Crystal record: Sr2Y2O5 (P4/mmm)

Sr2Y2O5 was modelled from Ba2Lu2O5 (P4/mmm) by replacing Ba by Sr, then replacing Lu by Y.

The geometry is from HSE06 (our DFT code, 420 eV cutoff) under symmetry constraints. Single-point runs followed with v2-sregTM (VASP). Values from r2SCAN (our DFT code) and the machine-learned potential SevenNet-l3i5+D3(BJ) follow a separate relaxation.

Computing times, on virtual CPUs of a shared AMD EPYC server
Method | k-points | One run
HSE06 (our DFT code) | 7×7×4 | 28 s on 4 CPUs
HSE06 (VASP) | 4×4×2 | not given
r2SCAN (our DFT code) | 7×7×4 | 36 s on 1 CPU
v2-sregTM (VASP) | 7×7×4 | not given
MS2 (VASP) | 7×7×4 | not given
HISS (our DFT code) | 4×4×2 | 40 s on 1 CPU
HSE06+BSE (VASP) | 6×6×3 | not given
SevenNet-l3i5+D3(BJ) | n/a | under 1 s on 1 CPU
One run is the wall time to compute the 9-atom cell from scratch, at fixed geometry with those k-points, plus any analysis of its bands, orbitals and charges, which differs between methods. Semilocal runs correct the energies, forces and stresses of HSE06 (VASP) and HISS (our DFT code) for a coarse k-mesh, and a single run's time leaves them out. The time of a method with +BSE in its name includes its semilocal bands and screening, but not the run whose gap it borrows.

A machine-learned potential finds that this structure, once disturbed, distorts and gains at least 86 meV per atom. v2-sregTM is a simplified and regularised form of Tao and Mo's meta-GGA. v2-sregTM typically makes a semiconductor's gap 0.9 eV too narrow.

Property | HSE06 | r2SCAN | SevenNet-l3i5+D3(BJ) | v2-sregTM
Band gap (eV) | 3.51 | 2.74 | n/a | 2.20
Formation energy (eV/atom) | −3.077 | −3.255 | −3.065 | n/a
Volume per atom (Å³) | 16.81 | 16.86 | 17.04 | n/a
Harmonic-mean electron mass (m_e) | 0.385 | 0.395 | n/a | 0.389
Highest TO phonon at Γ (cm⁻¹) | n/a | n/a | 686 | n/a

In HSE06 the gap is indirect; the valence edge is mainly O p; the conduction edge is mainly Sr s and O s. Excitons were added by the Bethe-Salpeter equation (HSE06+BSE, in VASP), on r2SCAN bands moved rigidly to the gap of HSE06. The equation's k-mesh and limited bands can put its refractive index 5% off, or 10% near the absorption edge. HSE06's gap is often 1 to 3 eV too narrow in a wide-gap crystal, and about 1 eV in a thin film, which puts the excitons too low by as much, and an index up to 15% too high. In HSE06+BSE, the mean refractive index at 589 nm is 2.06.

At 0 K, PBEsol in our DFT code finds it unstable against strain.

The crystal is tetragonal (P4/mmm). Its primitive cell in POSCAR format:
Sr2Y2O5
1.0
4.3058 0 0
0 4.3058 0
0 0 8.1608
O Sr Y
5 2 2
Direct
0.5 0.5 0
0 0.5 0.3036
0 0.5 0.6964
0.5 0 0.3036
0.5 0 0.6964
0 0 0
0 0 0.5
0.5 0.5 0.2581
0.5 0.5 0.7419

Y has 5 O at 2.11 to 2.18 Å.